Relaxed structures: YBiI6

Sheets with different numbers of (0001) layers were taken from layered YBiI6, stacked as in the bulk. Each sheet stands free in vacuum, and its atoms and in-plane lattice relaxed.

YBiI6 (R3), relaxed in LDA (CP2K):
{"group": "R3", "cell": {"a": 7.403, "c": 20.151}, "sites": [["Bi", "3a", 0, 0, 0.6664], ["I", "9b", 0.0082, 0.3392, 0.0869], ["I", "9b", 0.0107, 0.6697, 0.913], ["Y", "3a", 0, 0, 0.3337]]}

A sheet of YBiI6 (R3), 1 layer, relaxed in PBE+D3(BJ) (VASP):
8
Lattice="7.5223 0 0 -3.7612 6.5145 0 0 0 16.5389" pbc="T T F"
I 1.232 2.227 6.489
I -2.449 4.334 6.489
I 1.217 6.468 6.489
Bi 3.761 2.171 8.269
Y 0 4.343 8.269
I -1.232 2.227 10.049
I 2.449 4.334 10.049
I -1.217 6.468 10.049

A sheet of YBiI6 (R3), 1 layer, relaxed in LDA (CP2K):
8
Lattice="7.3904 0 0 -3.6952 6.4003 0 0 0 16.5389" pbc="T T F"
I 1.192 2.181 6.515
I -2.402 4.278 6.515
I 1.211 6.342 6.515
Bi 3.695 2.133 8.269
Y 0 4.267 8.269
I -1.192 2.181 10.024
I 2.402 4.278 10.024
I -1.211 6.342 10.024

A sheet of YBiI6 (R3), 2 layers, relaxed in PBE+D3(BJ) (VASP):
16
Lattice="7.5069 0 0 -3.7534 6.5012 0 0 0 23.4054" pbc="T T F"
I 1.232 2.217 6.476
I -2.449 4.326 6.476
I 1.217 6.46 6.476
Bi 3.753 2.167 8.262
Y 0 4.334 8.256
I -1.213 2.208 10.028
I 2.448 4.347 10.028
I -1.235 6.447 10.028
I 4.974 0.038 13.377
I 1.299 2.175 13.377
I 4.987 4.289 13.377
Y 3.753 2.167 15.142
Bi 0 0 15.153
I 2.528 0.053 16.929
I 6.197 2.163 16.929
I 2.535 4.285 16.929

A sheet of YBiI6 (R3), 2 layers, relaxed in LDA (CP2K):
16
Lattice="7.3958 0 0 -3.6979 6.4049 0 0 0 23.4054" pbc="T T F"
I 1.196 2.183 6.589
I -2.405 4.278 6.589
I 1.209 6.349 6.589
Bi 3.698 2.135 8.343
Y 0 4.27 8.345
I -1.184 2.178 10.096
I 2.404 4.291 10.096
I -1.22 6.341 10.096
I 4.888 0.035 13.311
I 1.284 2.155 13.311
I 4.922 4.216 13.311
Bi 0 0 15.071
Y 3.698 2.135 15.052
I 2.509 0.052 16.815
I 6.096 2.147 16.815
I 2.489 4.206 16.815
